Relaxed structures: Re2GaC

Hydrostatic pressure was applied to Re2GaC. The atoms and the lattice relaxed at each pressure.

Re2GaC (P63/mmc), at 2.5 GPa, relaxed in r2SCAN (VASP):
{"group": "P6_3/mmc", "cell": {"a": 2.856, "c": 14.004}, "sites": [["C", "2a", 0, 0, 0], ["Ga", "2c", "1/3", "2/3", 0.25], ["Re", "4f", "1/3", "2/3", 0.5975]]}

Re2GaC (P63/mmc), at 2.5 GPa, relaxed in PBEsol (VASP):
{"group": "P6_3/mmc", "cell": {"a": 2.847, "c": 13.954}, "sites": [["C", "2a", 0, 0, 0], ["Ga", "2c", "1/3", "2/3", 0.25], ["Re", "4f", "1/3", "2/3", 0.5972]]}

Re2GaC (P63/mmc), at 5 GPa, relaxed in r2SCAN (VASP):
{"group": "P6_3/mmc", "cell": {"a": 2.847, "c": 13.974}, "sites": [["C", "2a", 0, 0, 0], ["Ga", "2c", "1/3", "2/3", 0.25], ["Re", "4f", "1/3", "2/3", 0.5978]]}

Re2GaC (P63/mmc), at 5 GPa, relaxed in PBEsol (VASP):
{"group": "P6_3/mmc", "cell": {"a": 2.838, "c": 13.923}, "sites": [["C", "2a", 0, 0, 0], ["Ga", "2c", "1/3", "2/3", 0.25], ["Re", "4f", "1/3", "2/3", 0.5975]]}

Re2GaC (P63/mmc), at 10 GPa, relaxed in r2SCAN (VASP):
{"group": "P6_3/mmc", "cell": {"a": 2.83, "c": 13.922}, "sites": [["C", "2a", 0, 0, 0], ["Ga", "2c", "1/3", "2/3", 0.25], ["Re", "4f", "1/3", "2/3", 0.5983]]}

Re2GaC (P63/mmc), at 10 GPa, relaxed in PBEsol (VASP):
{"group": "P6_3/mmc", "cell": {"a": 2.821, "c": 13.867}, "sites": [["C", "2a", 0, 0, 0], ["Ga", "2c", "1/3", "2/3", 0.25], ["Re", "4f", "1/3", "2/3", 0.5981]]}
